Relaxed structures: MoReS4

In a sheet of MoReS4, every S atom was replaced by Se or Te. Each began in the structure of MoReS4, and the atoms and the in-plane lattice relaxed within its symmetry.

A sheet of MoReSe4, held on the lattice of MoReS4, relaxed in PBEsol (GPAW):
6
Lattice="5.4606 0 0 0 3.0808 0 0 0 16.2773" pbc="T T F"
Se 1.806 0 6.302
Se 4.562 1.54 6.49
Re 3.479 0 8.138
Mo 1.038 1.54 8.138
Se 4.562 1.54 9.786
Se 1.806 0 9.974
